Relaxed structures: Ag2Ga2Se3Te

In Ag2Ga2Se3Te, one Se atom in 12 (site 1 of 2) was replaced by P, S or Sb. All runs used one cell of 32 atoms, in which the atoms and the lattice relaxed.

Ag2Ga2Se3Te (C2), relaxed in vdW-DF2 (VASP):
{"group": "C2", "cell": {"a": 13.304, "b": 6.31, "c": 6.424, "beta": 117.67}, "sites": [["Ag", "4c", 0.1314, 0.0032, 0.8704], ["Ga", "4c", 0.1281, 0.4821, 0.3866], ["Se", "2b", 0, 0.266, 0.5], ["Se", "4c", 0.2499, 0.2364, 0.284], ["Te", "2a", 0, 0.7207, 0]]}

Ag2Ga2Se3Te (C2), relaxed in r2SCAN+D3(BJ) (our DFT code):
{"group": "C2", "cell": {"a": 12.62, "b": 6.012, "c": 6.145, "beta": 117.75}, "sites": [["Ag", "4c", 0.1339, 0.0057, 0.8746], ["Ga", "4c", 0.1277, 0.4811, 0.3868], ["Se", "2b", 0, 0.2633, 0.5], ["Se", "4c", 0.2492, 0.7366, 0.714], ["Te", "2a", 0, 0.7201, 0]]}

P substituting for Se (site 1 of 2) in Ag2Ga2Se3Te (C2), 1 in 12, relaxed in r2SCAN (our DFT code):
32
Lattice="-2.8286 6.0001 5.4357 -2.8286 -6.0001 5.4357 12.7664 0 -0.0419" pbc="T T T"
Ag 10.711 0.023 0.657
Se 8.769 -1.557 1.527
Se 2.399 1.419 1.544
Ga 6.82 -0.19 2.133
P 4.969 -1.453 2.697
Se -1.414 1.594 2.718
Ga 9.399 -3.102 3.289
Ga 3.118 -0.19 3.261
Ga 9.382 2.884 3.277
Se 1.169 -1.557 3.867
Se 7.539 1.419 3.85
Ag 5.573 -2.891 4.555
Ag -0.773 0.023 4.737
Ag 5.606 3.009 4.75
Te 3.597 -4.669 5.43
Te 3.512 1.331 5.399
Te -2.82 4.335 5.419
Te -2.837 -1.665 5.453
Ag 1.503 -2.991 6.08
Ag 7.85 0.032 6.097
Ag 1.536 3.109 6.275
Se 5.915 -1.599 6.907
Se -0.441 1.419 6.972
Ga 4.079 -0.105 7.494
Ga -2.29 2.899 7.54
Ga -2.273 -3.116 7.552
Se 2.14 -1.424 8.133
Se -4.243 1.591 8.154
Ga 0.201 -0.105 8.771
Se 4.722 1.419 9.293
Se -1.634 -1.599 9.358
Ag -3.569 0.032 10.168

P substituting for Se (site 1 of 2) in Ag2Ga2Se3Te (C2), 1 in 12, relaxed in PBEsol (our DFT code):
32
Lattice="-2.7831 5.9171 5.3367 -2.7831 -5.9171 5.3367 12.7927 0 0.0794" pbc="T T T"
Ag 10.741 0.021 0.759
Se 8.814 -1.531 1.548
Se 2.441 1.404 1.509
Ga 6.848 -0.195 2.175
P 5.005 -1.48 2.708
Se -1.392 1.541 2.668
Ga 3.162 -0.195 3.241
Ga 9.449 -3.058 3.33
Ga 9.431 2.848 3.325
Se 1.195 -1.531 3.868
Se 7.568 1.404 3.907
Ag 5.639 -2.862 4.561
Ag -0.732 0.021 4.657
Ag 5.654 2.965 4.732
Te -2.774 4.311 5.324
Te 3.659 -4.57 5.397
Te 10.001 -1.606 5.429
Te 3.568 1.347 5.356
Ag 1.573 -2.952 6.021
Ag 7.93 0.03 6.094
Ag 1.587 3.055 6.192
Se 6.013 -1.569 6.835
Se -0.356 1.404 6.835
Ga -2.205 -3.07 7.428
Ga 4.157 -0.1 7.433
Ga -2.222 2.859 7.423
Se 2.222 -1.44 8.045
Se -4.175 1.533 8.005
Ga 0.287 -0.1 8.656
Se -1.569 -1.569 9.255
Se 4.8 1.404 9.254
Ag -3.487 0.03 9.995

P substituting for Se (site 1 of 2) in Ag2Ga2Se3Te (C2), 1 in 12, relaxed in vdW-DF2 (VASP):
32
Lattice="-2.9483 6.2659 5.6692 -2.9483 -6.2659 5.6692 13.3112 0 -0.0414" pbc="T T T"
Ag 11.163 0.02 0.699
Se 9.129 -1.63 1.591
Se 2.508 1.478 1.597
Ga 7.095 -0.197 2.228
P 5.181 -1.514 2.814
Se -1.474 1.668 2.835
Ga 9.796 -3.236 3.434
Ga 3.268 -0.197 3.399
Ga 9.777 3.012 3.43
Se 1.233 -1.63 4.037
Se 7.855 1.478 4.031
Ag 5.79 -3.006 4.75
Ag -0.8 0.02 4.928
Ag 5.821 3.131 4.947
Te 3.654 1.385 5.633
Te 10.36 4.53 5.616
Te 3.761 -4.881 5.664
Te -2.945 -1.736 5.682
Ag 1.593 -3.135 6.35
Ag 8.208 0.017 6.374
Ag 1.624 3.259 6.547
Se 6.168 -1.666 7.207
Se -0.449 1.49 7.264
Ga 4.255 -0.103 7.817
Ga -2.362 -3.254 7.867
Ga -2.382 3.03 7.863
Se 2.233 -1.485 8.483
Se -4.423 1.664 8.504
Ga 0.211 -0.103 9.149
Se 4.915 1.49 9.702
Se -1.702 -1.666 9.759
Ag -3.742 0.017 10.593

P substituting for Se (site 1 of 2) in Ag2Ga2Se3Te (C2), 1 in 12, relaxed in r2SCAN+D3(BJ) (our DFT code):
32
Lattice="-2.8169 5.97 5.4144 -2.8169 -5.97 5.4144 12.6685 0 -0.0653" pbc="T T T"
Ag 10.623 0.024 0.63
Se 8.701 -1.549 1.503
Se 2.383 1.415 1.533
Ga 6.759 -0.19 2.105
P 4.926 -1.452 2.675
Se -1.408 1.581 2.707
Ga 3.093 -0.19 3.244
Ga 9.304 2.87 3.244
Ga 9.322 -3.087 3.257
Se 1.15 -1.549 3.846
Se 7.469 1.415 3.816
Ag 5.533 -2.875 4.529
Ag -0.772 0.024 4.719
Ag 5.556 2.993 4.724
Te 3.569 -4.642 5.398
Te 9.84 -1.653 5.367
Te 3.466 1.328 5.365
Te -2.806 4.317 5.397
Ag 1.479 -2.977 6.039
Ag 7.77 0.038 6.046
Ag 1.502 3.095 6.234
Se 5.857 -1.59 6.859
Se -0.45 1.409 6.94
Ga 4.029 -0.107 7.447
Ga -2.269 -3.1 7.519
Ga -2.288 2.883 7.507
Se 2.109 -1.428 8.089
Se -4.225 1.576 8.122
Ga 0.189 -0.107 8.731
Se 4.668 1.409 9.238
Se -1.64 -1.59 9.319
Ag -3.553 0.038 10.132

P substituting for Se (site 1 of 2) in Ag2Ga2Se3Te (C2), 1 in 12, relaxed in HSE06 (our DFT code):
32
Lattice="-2.8351 6.0182 5.4478 -2.8351 -6.0182 5.4478 12.8113 0 -0.0339" pbc="T T T"
Ag 10.757 0.025 0.673
Se 8.799 -1.562 1.538
Se 2.403 1.421 1.551
Ga 6.85 -0.193 2.146
P 4.988 -1.455 2.707
Se -1.418 1.614 2.724
Ga 9.433 -3.108 3.3
Ga 3.126 -0.193 3.268
Ga 9.412 2.896 3.289
Se 1.177 -1.562 3.876
Se 7.573 1.421 3.863
Ag 5.585 -2.913 4.581
Ag -0.781 0.025 4.741
Ag 5.62 3.017 4.754
Te 3.609 -4.693 5.449
Te 3.532 1.325 5.412
Te 9.979 4.337 5.399
Te -2.838 -1.681 5.463
Ag 1.521 -3.001 6.108
Ag 7.898 0.024 6.124
Ag 1.556 3.105 6.281
Se 5.935 -1.599 6.934
Se -0.443 1.428 6.994
Ga 4.101 -0.099 7.518
Ga -2.271 -3.122 7.572
Ga -2.292 2.91 7.562
Se 2.153 -1.41 8.155
Se -4.253 1.606 8.172
Ga 0.205 -0.099 8.792
Se 4.749 1.428 9.316
Se -1.629 -1.599 9.376
Ag -3.592 0.024 10.185

S substituting for Se (site 1 of 2) in Ag2Ga2Se3Te (C2), 1 in 12, relaxed in r2SCAN (our DFT code):
32
Lattice="-2.8148 6.0424 5.4652 -2.8148 -6.0424 5.4652 12.6493 0 -0.0688" pbc="T T T"
Ag 10.567 0.015 0.633
Se 8.646 -1.6 1.537
Se 2.384 1.414 1.528
Ga 6.801 -0.118 2.092
S 4.917 -1.325 2.698
Se -1.407 1.58 2.733
Ga 9.298 -3.141 3.309
Ga 3.034 -0.118 3.304
Ga 9.291 2.89 3.274
Se 1.188 -1.6 3.859
Se 7.45 1.414 3.868
Ag 5.497 -2.912 4.597
Ag 5.54 3.061 4.739
Ag -0.733 0.015 4.763
Te 3.527 -4.715 5.43
Te 3.493 1.328 5.431
Te 9.808 4.342 5.381
Te -2.788 -1.7 5.481
Ag 1.48 -2.981 6.122
Ag 7.794 0.002 6.113
Ag 1.523 3.131 6.265
Se 5.852 -1.62 6.946
Se -0.422 1.436 7.002
Ga 4.044 -0.112 7.534
Ga -2.271 -3.152 7.588
Ga -2.278 2.902 7.553
Se 2.103 -1.424 8.163
Se -4.222 1.596 8.198
Ga 0.162 -0.112 8.793
Se 4.627 1.436 9.324
Se -1.647 -1.62 9.38
Ag -3.589 0.002 10.214

S substituting for Se (site 1 of 2) in Ag2Ga2Se3Te (C2), 1 in 12, relaxed in PBEsol (our DFT code):
32
Lattice="-2.7723 5.9565 5.3638 -2.7723 -5.9565 5.3638 12.6815 0 0.0472" pbc="T T T"
Ag 10.606 0.016 0.722
Se 2.424 1.397 1.489
Se 8.705 -1.572 1.556
Ga 6.837 -0.119 2.126
S 4.955 -1.344 2.706
Se -1.386 1.52 2.682
Ga 9.356 -3.099 3.346
Ga 3.072 -0.119 3.285
Ga 9.345 2.847 3.31
Se 1.204 -1.572 3.855
Se 7.485 1.397 3.922
Ag 5.554 -2.866 4.58
Ag -0.697 0.016 4.689
Ag 5.592 3.011 4.721
Te 3.591 -4.611 5.384
Te -2.743 -1.642 5.38
Te 3.546 1.345 5.391
Te 9.88 4.314 5.395
Ag 1.545 -2.946 6.053
Ag 7.873 -0.004 6.1
Ag 1.583 3.091 6.195
Se 5.948 -1.592 6.864
Se -0.336 1.426 6.861
Ga -2.219 2.858 7.429
Ga -2.209 -3.11 7.465
Ga 4.12 -0.109 7.47
Se -4.159 1.531 8.046
Se 2.182 -1.443 8.069
Ga 0.245 -0.109 8.668
Se -1.584 -1.592 9.275
Se 4.701 1.426 9.278
Ag -3.508 -0.004 10.039

S substituting for Se (site 1 of 2) in Ag2Ga2Se3Te (C2), 1 in 12, relaxed in vdW-DF2 (VASP):
32
Lattice="-2.9354 6.3013 5.6837 -2.9354 -6.3013 5.6837 13.23 0 -0.0516" pbc="T T T"
Ag 11.062 0.007 0.698
Se 9.037 -1.669 1.6
Se 2.495 1.47 1.581
Ga 7.115 -0.117 2.186
S 5.147 -1.368 2.816
Se -1.468 1.66 2.842
Ga 3.18 -0.117 3.446
Ga 9.718 3.021 3.429
Ga 9.726 -3.27 3.458
Se 1.257 -1.669 4.032
Se 7.8 1.47 4.051
Ag 5.753 -3.05 4.775
Ag -0.767 0.007 4.934
Ag 5.789 3.175 4.922
Te 10.263 4.537 5.62
Te 3.698 -4.908 5.657
Te -2.904 -1.764 5.696
Te 3.661 1.393 5.659
Ag 1.571 -3.126 6.394
Ag 8.175 -0.014 6.395
Ag 1.606 3.252 6.541
Se 6.129 -1.689 7.229
Se -0.434 1.495 7.276
Ga 4.244 -0.112 7.843
Ga -2.359 -3.281 7.887
Ga -2.367 3.032 7.858
Se 2.212 -1.477 8.5
Se -4.403 1.672 8.526
Ga 0.18 -0.112 9.156
Se 4.858 1.495 9.724
Se -1.705 -1.689 9.771
Ag -3.751 -0.014 10.605

S substituting for Se (site 1 of 2) in Ag2Ga2Se3Te (C2), 1 in 12, relaxed in r2SCAN+D3(BJ) (our DFT code):
32
Lattice="-2.8007 6.0059 5.4394 -2.8007 -6.0059 5.4394 12.5593 0 -0.0824" pbc="T T T"
Ag 10.482 0.017 0.614
Se 8.585 -1.592 1.521
Se 2.368 1.405 1.515
Ga 6.749 -0.116 2.072
S 4.879 -1.321 2.678
Se -1.4 1.561 2.72
Ga 9.224 2.871 3.247
Ga 9.231 -3.124 3.285
Ga 3.009 -0.116 3.285
Se 1.174 -1.592 3.836
Se 7.391 1.405 3.842
Ag 5.459 -2.888 4.567
Ag -0.723 0.017 4.743
Ag 5.502 3.046 4.714
Te 9.731 4.322 5.34
Te 3.498 -4.68 5.397
Te 3.46 1.326 5.399
Te -2.773 -1.684 5.456
Ag 1.455 -2.96 6.083
Ag 7.724 0.003 6.068
Ag 1.499 3.118 6.229
Se 5.804 -1.613 6.9
Se -0.422 1.427 6.964
Ga -2.266 -3.135 7.549
Ga 4.004 -0.113 7.488
Ga -2.273 2.882 7.511
Se 2.079 -1.424 8.118
Se -4.201 1.577 8.159
Ga 0.153 -0.113 8.748
Se -1.647 -1.613 9.336
Se 4.58 1.427 9.272
Ag -3.567 0.003 10.168

S substituting for Se (site 1 of 2) in Ag2Ga2Se3Te (C2), 1 in 12, relaxed in HSE06 (our DFT code):
32
Lattice="-2.8182 6.0576 5.4706 -2.8182 -6.0576 5.4706 12.7069 0 -0.0473" pbc="T T T"
Ag 10.631 0.015 0.661
Se 2.393 1.416 1.539
Se 8.683 -1.601 1.555
Ga 6.835 -0.119 2.111
S 4.944 -1.324 2.712
Se -1.409 1.599 2.735
Ga 9.343 -3.142 3.326
Ga 3.054 -0.119 3.313
Ga 9.336 2.901 3.295
Se 1.205 -1.601 3.868
Se 7.496 1.416 3.884
Ag 5.523 -2.933 4.622
Ag 5.562 3.063 4.747
Ag -0.742 0.015 4.762
Te 3.548 -4.739 5.448
Te 3.522 1.319 5.446
Te 9.861 4.343 5.409
Te -2.791 -1.715 5.485
Ag 1.508 -2.995 6.146
Ag 7.857 0.001 6.146
Ag 1.547 3.125 6.272
Se 5.891 -1.62 6.975
Se -0.419 1.44 7.019
Ga -2.265 -3.157 7.599
Ga 4.078 -0.109 7.557
Ga -2.273 2.915 7.568
Se 2.126 -1.414 8.182
Se -4.227 1.615 8.206
Ga 0.174 -0.109 8.808
Se 4.671 1.44 9.345
Se -1.638 -1.62 9.389
Ag -3.604 0.001 10.219

Sb substituting for Se (site 1 of 2) in Ag2Ga2Se3Te (C2), 1 in 12, spin-polarized, relaxed in r2SCAN (our DFT code) (doubtful):
32
Lattice="-2.8561 6.0053 5.4548 -2.8561 -6.0053 5.4548 12.9737 0 0.001" pbc="T T T"
Ag 10.982 0.064 0.697
Se 9.027 -1.549 1.516
Se 2.389 1.48 1.58
Ga 7.116 -0.16 2.161
Sb 5.059 -1.643 2.728
Se -1.428 1.646 2.727
Ga 9.594 -3.089 3.311
Ga 3.002 -0.16 3.295
Ga 9.59 2.946 3.363
Se 1.091 -1.549 3.94
Se 7.729 1.48 3.875
Ag -0.864 0.064 4.758
Ag 5.736 3.019 4.767
Ag 5.782 -3.128 4.868
Te 10.043 -1.644 5.44
Te 3.652 1.313 5.419
Te 3.609 -4.692 5.492
Te -2.782 4.361 5.471
Ag 1.479 2.877 6.042
Ag 1.526 -2.987 6.144
Ag 7.979 0.086 6.129
Se 6.069 -1.561 7.008
Se -0.497 1.398 7.035
Ga -2.328 -3.06 7.547
Ga 4.174 -0.11 7.552
Ga -2.332 2.917 7.6
Se 2.203 -1.401 8.183
Se -4.284 1.596 8.182
Ga 0.232 -0.11 8.814
Se 4.903 1.398 9.33
Se -1.663 -1.561 9.358
Ag -3.573 0.086 10.236

Sb substituting for Se (site 1 of 2) in Ag2Ga2Se3Te (C2), 1 in 12, spin-polarized, relaxed in PBEsol (our DFT code):
32
Lattice="-2.8083 5.9231 5.3529 -2.8083 -5.9231 5.3529 12.9998 0 0.1285" pbc="T T T"
Ag 11.009 0.06 0.802
Se 9.071 -1.519 1.545
Se 2.434 1.471 1.543
Ga 7.145 -0.164 2.217
Sb 5.096 -1.67 2.741
Se -1.404 1.589 2.676
Ga 3.047 -0.164 3.264
Ga 9.644 -3.042 3.358
Ga 9.643 2.91 3.409
Se 1.12 -1.519 3.937
Se 7.758 1.471 3.939
Ag -0.818 0.06 4.679
Ag 5.787 2.985 4.757
Ag 5.839 -3.11 4.873
Te 3.721 1.321 5.369
Te -2.732 4.34 5.368
Te 3.663 -4.602 5.466
Te 10.115 -1.583 5.467
Ag 1.544 2.813 5.961
Ag 1.596 -2.938 6.077
Ag 8.064 0.092 6.132
Se 6.175 -1.532 6.926
Se -0.413 1.376 6.9
Ga -2.259 -3.013 7.425
Ga 4.255 -0.113 7.486
Ga -2.261 2.882 7.476
Se -4.212 1.544 8.029
Se 2.288 -1.421 8.094
Ga 0.32 -0.113 8.701
Se -1.6 -1.532 9.261
Se 4.988 1.376 9.287
Ag -3.489 0.092 10.056

Sb substituting for Se (site 1 of 2) in Ag2Ga2Se3Te (C2), 1 in 12, spin-polarized, relaxed in vdW-DF2 (VASP):
32
Lattice="-2.9737 6.2687 5.6681 -2.9737 -6.2687 5.6681 13.5993 0 0.0489" pbc="T T T"
Ag 11.523 0.049 0.78
Se 9.461 -1.615 1.61
Se 2.511 1.548 1.633
Ga 7.466 -0.164 2.295
Se -1.487 1.715 2.834
Sb 5.313 -1.723 2.858
Ga 3.16 -0.164 3.422
Ga 10.069 -3.214 3.488
Ga 10.063 3.073 3.535
Se 1.165 -1.615 4.107
Se 8.115 1.548 4.084
Ag -0.897 0.049 4.937
Ag 6.017 3.161 4.972
Ag 6.051 -3.282 5.085
Te 3.79 -4.9 5.733
Te 10.555 -1.713 5.708
Te 3.862 1.369 5.652
Te -2.903 4.556 5.677
Ag 1.601 2.987 6.3
Ag 1.634 -3.108 6.413
Ag 8.409 0.076 6.431
Se 6.389 -1.63 7.304
Se -0.489 1.468 7.308
Ga -2.411 -3.195 7.85
Ga 4.409 -0.109 7.88
Ga -2.417 3.055 7.897
Se 2.339 -1.453 8.527
Se -4.461 1.678 8.502
Ga 0.269 -0.109 9.173
Se -1.711 -1.63 9.749
Se 5.167 1.468 9.745
Ag -3.731 0.076 10.622

Sb substituting for Se (site 1 of 2) in Ag2Ga2Se3Te (C2), 1 in 12, spin-polarized, relaxed in r2SCAN+D3(BJ) (our DFT code):
32
Lattice="-2.8428 5.9634 5.4303 -2.8428 -5.9634 5.4303 12.894 0 -0.0092" pbc="T T T"
Ag 10.912 0.071 0.678
Se 8.976 -1.534 1.498
Se 2.378 1.471 1.575
Ga 7.065 -0.166 2.143
Sb 5.026 -1.65 2.711
Se -1.421 1.629 2.715
Ga 9.535 -3.066 3.286
Ga 2.986 -0.166 3.278
Ga 9.53 2.927 3.341
Se 7.673 1.471 3.847
Se 1.075 -1.534 3.923
Ag -0.861 0.071 4.743
Ag 5.702 3 4.746
Ag 5.754 -3.114 4.85
Te 9.973 -1.627 5.405
Te 3.626 1.306 5.385
Te -2.764 4.337 5.446
Te 3.582 -4.657 5.466
Ag 1.454 2.85 6.002
Ag 1.506 -2.963 6.106
Ag 7.915 0.096 6.086
Se 6.03 -1.548 6.965
Se -0.501 1.386 7.006
Ga -2.322 -3.037 7.511
Ga 4.138 -0.113 7.506
Ga -2.327 2.898 7.565
Se 2.183 -1.401 8.141
Se -4.264 1.577 8.145
Ga 0.227 -0.113 8.776
Se -1.665 -1.548 9.317
Se 4.867 1.386 9.276
Ag -3.549 0.096 10.196

Sb substituting for Se (site 1 of 2) in Ag2Ga2Se3Te (C2), 1 in 12, spin-polarized, relaxed in HSE06 (our DFT code) (doubtful):
32
Lattice="-2.8764 6.0629 5.4684 -2.8764 -6.0629 5.4684 12.9759 0 -0.046" pbc="T T T"
Ag 10.988 0.047 0.672
Se 9.007 -1.557 1.49
Se 2.38 1.493 1.573
Ga 7.103 -0.141 2.128
Sb 5.05 -1.637 2.711
Se -1.438 1.678 2.734
Ga 9.579 -3.106 3.275
Ga 2.996 -0.141 3.294
Ga 9.569 2.971 3.316
Se 7.72 1.493 3.85
Se 1.093 -1.557 3.932
Ag 5.706 3.046 4.737
Ag -0.888 0.047 4.75
Ag 5.794 -3.194 4.854
Te 10.034 -1.674 5.415
Te 3.628 1.321 5.412
Te 3.596 -4.741 5.479
Te -2.811 4.389 5.475
Ag 1.429 2.869 6.036
Ag 7.982 0.074 6.117
Ag 1.517 -3.017 6.154
Se 6.032 -1.573 6.977
Se -0.541 1.408 7.05
Ga 4.147 -0.105 7.534
Ga -2.345 -3.092 7.575
Ga -2.356 2.956 7.616
Se 2.173 -1.392 8.18
Se -4.315 1.638 8.203
Ga 0.2 -0.105 8.825
Se 4.888 1.408 9.309
Se -1.685 -1.573 9.382
Ag -3.636 0.074 10.242
